Relaxed structures: Ti3Te2

One point defect at a time was put into Ti3Te2: Ti vacancy (10-fold site); Te-on-Ti antisite (9-fold site); Te vacancy. The perfect cell has 45 atoms. Its lattice was held, and the atoms relaxed.

Ti3Te2 (I4/mmm), relaxed in rVV10:
{"group": "I4/mmm", "cell": {"a": 3.542, "c": 17.977}, "sites": [["Te", "4e", 0, 0, 0.16], ["Ti", "2a", 0, 0, 0], ["Ti", "4e", 0, 0, 0.4156]]}

Ti3Te2 (I4/mmm), relaxed in r2SCAN+rVV10:
{"group": "I4/mmm", "cell": {"a": 3.514, "c": 17.742}, "sites": [["Te", "4e", 0, 0, 0.1598], ["Ti", "2a", 0, 0, 0], ["Ti", "4e", 0, 0, 0.4134]]}

A neutral Ti vacancy (10-fold site) in Ti3Te2 (I4/mmm), 45-atom cell, relaxed in r2SCAN+D3(BJ):
{"group": "I4/mmm", "cell": {"a": 10.505, "c": 17.578}, "sites": [["Te", "4e", 0, 0, 0.1499], ["Te", "16m", 0.1675, 0.1675, 0.3386], ["Te", "16n", 0, 0.332, 0.1597], ["Ti", "4e", 0, 0, 0.4134], ["Ti", "8h", 0.1666, 0.1666, 0.5], ["Ti", "8i", 0, 0.3542, 0], ["Ti", "16m", 0.1666, 0.1666, 0.0802], ["Ti", "16n", 0, 0.3314, 0.4105]]}

A neutral Ti vacancy (10-fold site) in Ti3Te2 (I4/mmm), 45-atom cell, relaxed in rVV10:
{"group": "I4/mmm", "cell": {"a": 10.627, "c": 17.977}, "sites": [["Te", "4e", 0, 0, 0.1488], ["Te", "16m", 0.1674, 0.1674, 0.3395], ["Te", "16n", 0, 0.3325, 0.1589], ["Ti", "4e", 0, 0, 0.4164], ["Ti", "8h", 0.1668, 0.1668, 0.5], ["Ti", "8i", 0, 0.3532, 0], ["Ti", "16m", 0.1667, 0.1667, 0.0784], ["Ti", "16n", 0, 0.3312, 0.4131]]}

A neutral Ti vacancy (10-fold site) in Ti3Te2 (I4/mmm), 45-atom cell, relaxed in r2SCAN+rVV10:
{"group": "I4/mmm", "cell": {"a": 10.541, "c": 17.742}, "sites": [["Te", "4e", 0, 0, 0.1484], ["Te", "16m", 0.1675, 0.1675, 0.3398], ["Te", "16n", 0, 0.332, 0.1585], ["Ti", "4e", 0, 0, 0.4138], ["Ti", "8h", 0.1662, 0.1662, 0.5], ["Ti", "8i", 0, 0.3546, 0], ["Ti", "16m", 0.1667, 0.1667, 0.0795], ["Ti", "16n", 0, 0.3313, 0.4111]]}

A neutral Te-on-Ti antisite (9-fold site) in Ti3Te2 (I4/mmm), 45-atom cell, relaxed in r2SCAN+D3(BJ):
{"group": "I4mm", "cell": {"a": 10.505, "c": 17.578}, "sites": [["Te", "2a", 0, 0, 0.1277], ["Te", "2a", 0, 0, 0.5018], ["Te", "2a", 0, 0, 0.8273], ["Te", "8c", 0.1705, 0.1705, 0.329], ["Te", "8c", 0.1755, 0.1755, 0.003], ["Te", "8d", 0, 0.3338, 0.8256], ["Te", "8d", 0, 0.3341, 0.5037], ["Ti", "2a", 0, 0, 0.2751], ["Ti", "2a", 0, 0, 0.6644], ["Ti", "8c", 0.1639, 0.1639, 0.5768], ["Ti", "8c", 0.1654, 0.1654, 0.752], ["Ti", "8c", 0.1765, 0.1765, 0.1671], ["Ti", "8d", 0, 0.333, 0.2521], ["Ti", "8d", 0, 0.3341, 0.077], ["Ti", "8d", 0, 0.3351, 0.6646]]}

A neutral Te-on-Ti antisite (9-fold site) in Ti3Te2 (I4/mmm), 45-atom cell, relaxed in rVV10:
{"group": "I4mm", "cell": {"a": 10.627, "c": 17.977}, "sites": [["Te", "2a", 0, 0, 0.1698], ["Te", "2a", 0, 0, 0.4937], ["Te", "2a", 0, 0, 0.7917], ["Te", "8c", 0.1701, 0.1701, 0.9949], ["Te", "8c", 0.1762, 0.1762, 0.6704], ["Te", "8d", 0, 0.3338, 0.4913], ["Te", "8d", 0, 0.3339, 0.1715], ["Ti", "2a", 0, 0, 0.3315], ["Ti", "2a", 0, 0, 0.938], ["Ti", "8c", 0.1638, 0.1638, 0.2463], ["Ti", "8c", 0.1653, 0.1653, 0.4164], ["Ti", "8c", 0.1769, 0.1769, 0.8339], ["Ti", "8d", 0, 0.3326, 0.9164], ["Ti", "8d", 0, 0.3347, 0.3312], ["Ti", "8d", 0, 0.3347, 0.7464]]}

A neutral Te-on-Ti antisite (9-fold site) in Ti3Te2 (I4/mmm), 45-atom cell, relaxed in r2SCAN+rVV10:
{"group": "I4mm", "cell": {"a": 10.541, "c": 17.742}, "sites": [["Te", "2a", 0, 0, 0.128], ["Te", "2a", 0, 0, 0.5029], ["Te", "2a", 0, 0, 0.8259], ["Te", "8c", 0.1704, 0.1704, 0.3279], ["Te", "8c", 0.1758, 0.1758, 0.0042], ["Te", "8d", 0, 0.3338, 0.8244], ["Te", "8d", 0, 0.3341, 0.505], ["Ti", "2a", 0, 0, 0.2743], ["Ti", "2a", 0, 0, 0.6643], ["Ti", "8c", 0.1638, 0.1638, 0.5776], ["Ti", "8c", 0.1655, 0.1655, 0.7513], ["Ti", "8c", 0.1762, 0.1762, 0.1671], ["Ti", "8d", 0, 0.333, 0.2514], ["Ti", "8d", 0, 0.3342, 0.0777], ["Ti", "8d", 0, 0.3348, 0.6646]]}

A neutral Te vacancy in Ti3Te2 (I4/mmm), 45-atom cell, relaxed in r2SCAN+D3(BJ):
{"group": "I4mm", "cell": {"a": 10.505, "c": 17.578}, "sites": [["Te", "2a", 0, 0, 0.5043], ["Te", "8c", 0.1661, 0.1661, 0.0062], ["Te", "8c", 0.1684, 0.1684, 0.3272], ["Te", "8d", 0, 0.3226, 0.828], ["Te", "8d", 0, 0.3342, 0.5058], ["Ti", "2a", 0, 0, 0.0813], ["Ti", "2a", 0, 0, 0.2552], ["Ti", "2a", 0, 0, 0.6661], ["Ti", "8c", 0.1621, 0.1621, 0.7501], ["Ti", "8c", 0.1666, 0.1666, 0.5793], ["Ti", "8c", 0.1677, 0.1677, 0.1671], ["Ti", "8d", 0, 0.3328, 0.0802], ["Ti", "8d", 0, 0.3361, 0.2562], ["Ti", "8d", 0, 0.3371, 0.6666]]}

A neutral Te vacancy in Ti3Te2 (I4/mmm), 45-atom cell, relaxed in rVV10:
{"group": "I4mm", "cell": {"a": 10.627, "c": 17.977}, "sites": [["Te", "2a", 0, 0, 0.1708], ["Te", "8c", 0.1661, 0.1661, 0.6738], ["Te", "8c", 0.1682, 0.1682, 0.9931], ["Te", "8d", 0, 0.3218, 0.4939], ["Te", "8d", 0, 0.3344, 0.1735], ["Ti", "2a", 0, 0, 0.3317], ["Ti", "2a", 0, 0, 0.7512], ["Ti", "2a", 0, 0, 0.9183], ["Ti", "8c", 0.1623, 0.1623, 0.4138], ["Ti", "8c", 0.1663, 0.1663, 0.2485], ["Ti", "8c", 0.1684, 0.1684, 0.8339], ["Ti", "8d", 0, 0.3326, 0.7498], ["Ti", "8d", 0, 0.3361, 0.9201], ["Ti", "8d", 0, 0.3382, 0.3333]]}

A neutral Te vacancy in Ti3Te2 (I4/mmm), 45-atom cell, relaxed in r2SCAN+rVV10:
{"group": "I4mm", "cell": {"a": 10.541, "c": 17.742}, "sites": [["Te", "2a", 0, 0, 0.5053], ["Te", "8c", 0.1662, 0.1662, 0.0075], ["Te", "8c", 0.1683, 0.1683, 0.3261], ["Te", "8d", 0, 0.3224, 0.8268], ["Te", "8d", 0, 0.3342, 0.5069], ["Ti", "2a", 0, 0, 0.082], ["Ti", "2a", 0, 0, 0.2544], ["Ti", "2a", 0, 0, 0.6657], ["Ti", "8c", 0.1624, 0.1624, 0.7491], ["Ti", "8c", 0.1666, 0.1666, 0.58], ["Ti", "8c", 0.1675, 0.1675, 0.1671], ["Ti", "8d", 0, 0.3329, 0.0809], ["Ti", "8d", 0, 0.3361, 0.2555], ["Ti", "8d", 0, 0.3376, 0.6666]]}
